Relaxed structures: Hf12In3Ga

One point defect at a time was put into Hf12In3Ga: Hf vacancy (site 2 of 5); Hf vacancy (site 5 of 5). The perfect cell has 32 atoms. Its lattice was held, and the atoms relaxed.

Hf12In3Ga (P4/mmm), relaxed in r2SCAN:
{"group": "P4/mmm", "cell": {"a": 4.384, "c": 17.519}, "sites": [["Ga", "1d", 0.5, 0.5, 0.5], ["Hf", "1a", 0, 0, 0], ["Hf", "1b", 0, 0, 0.5], ["Hf", "2g", 0, 0, 0.2535], ["Hf", "4i", 0, 0.5, 0.1267], ["Hf", "4i", 0, 0.5, 0.3804], ["In", "1c", 0.5, 0.5, 0], ["In", "2h", 0.5, 0.5, 0.2532]]}

Hf12In3Ga (P4/mmm), relaxed in PBEsol:
{"group": "P4/mmm", "cell": {"a": 4.342, "c": 17.342}, "sites": [["Ga", "1d", 0.5, 0.5, 0.5], ["Hf", "1a", 0, 0, 0], ["Hf", "1b", 0, 0, 0.5], ["Hf", "2g", 0, 0, 0.2534], ["Hf", "4i", 0, 0.5, 0.1266], ["Hf", "4i", 0, 0.5, 0.3804], ["In", "1c", 0.5, 0.5, 0], ["In", "2h", 0.5, 0.5, 0.2532]]}

A neutral Hf vacancy (site 2 of 5) in Hf12In3Ga (P4/mmm), 32-atom cell, relaxed in r2SCAN:
{"group": "I4/mmm", "cell": {"a": 6.2, "c": 35.038}, "sites": [["Ga", "4c", 0, 0.5, 0], ["Hf", "2b", 0, 0, 0.5], ["Hf", "4e", 0, 0, 0.1212], ["Hf", "4e", 0, 0, 0.2492], ["Hf", "4e", 0, 0, 0.3813], ["Hf", "16m", 0.2461, 0.2461, 0.0558], ["Hf", "16m", 0.2491, 0.2491, 0.3146], ["In", "4d", 0, 0.5, 0.25], ["In", "8g", 0, 0.5, 0.1202]]}

A neutral Hf vacancy (site 2 of 5) in Hf12In3Ga (P4/mmm), 32-atom cell, relaxed in PBEsol:
{"group": "I4/mmm", "cell": {"a": 6.141, "c": 34.684}, "sites": [["Ga", "4c", 0, 0.5, 0], ["Hf", "2b", 0, 0, 0.5], ["Hf", "4e", 0, 0, 0.1213], ["Hf", "4e", 0, 0, 0.2494], ["Hf", "4e", 0, 0, 0.3809], ["Hf", "16m", 0.246, 0.246, 0.056], ["Hf", "16m", 0.2489, 0.2489, 0.3146], ["In", "4d", 0, 0.5, 0.25], ["In", "8g", 0, 0.5, 0.1204]]}

A neutral Hf vacancy (site 5 of 5) in Hf12In3Ga (P4/mmm), 32-atom cell, relaxed in r2SCAN:
31
Lattice="-4.3842 4.3842 0 -4.3842 -4.3842 0 4.3842 0 17.5189" pbc="T T T"
Hf -4.384 -4.382 0.001
In -2.19 -2.192 0.014
Hf -4.384 -0.003 0.001
In -2.194 2.192 0.014
Hf -4.384 -2.192 2.211
Hf -4.384 2.192 2.239
Hf -6.576 0 2.251
Hf -2.192 0 2.251
In -2.235 -2.192 4.488
Hf -4.384 0.025 4.452
Hf 0 -0.025 4.452
In -2.15 2.192 4.488
Hf -6.576 0 6.675
Hf -2.192 0 6.675
Hf -4.384 2.192 6.669
Ga -2.179 -2.192 8.734
Hf -4.384 -0.033 8.731
Hf 0 0.033 8.731
Ga -2.205 2.192 8.734
Hf 0 -2.192 10.846
Hf -2.192 0 10.806
Hf 2.192 0 10.806
Hf 0 2.192 10.861
In -2.189 -2.192 13.065
Hf -4.384 -0.003 13.073
Hf 0 0.003 13.073
In -2.195 2.192 13.065
Hf 0 -2.192 15.295
Hf -2.192 0 15.299
Hf 2.192 0 15.299
Hf 0 2.192 15.299

A neutral Hf vacancy (site 5 of 5) in Hf12In3Ga (P4/mmm), 32-atom cell, relaxed in PBEsol:
31
Lattice="-4.3424 4.3424 0 -4.3424 -4.3424 0 4.3424 0 17.342" pbc="T T T"
In -2.171 -2.171 0.014
Hf -4.342 0 0.004
Hf 0 0 0.004
In -2.172 2.171 0.014
Hf -4.342 -2.171 2.19
Hf -6.514 0 2.227
Hf -2.171 0 2.227
Hf -4.342 2.171 2.214
In -2.219 -2.171 4.446
Hf -4.342 0.022 4.415
Hf 0 -0.022 4.415
In -2.124 2.171 4.446
Hf -6.514 0 6.604
Hf -2.171 0 6.604
Hf -4.342 2.171 6.605
Ga -2.165 -2.171 8.642
Hf -4.342 -0.047 8.633
Hf 0 0.047 8.633
Ga -2.178 2.171 8.642
Hf 0 -2.171 10.738
Hf -2.171 0 10.7
Hf 2.171 0 10.7
Hf 0 2.171 10.751
In -2.17 -2.171 12.934
Hf -4.342 0 12.939
Hf 0 0 12.939
In -2.172 2.171 12.934
Hf 0 -2.171 15.139
Hf -2.171 0 15.145
Hf 2.171 0 15.145
Hf 0 2.171 15.147
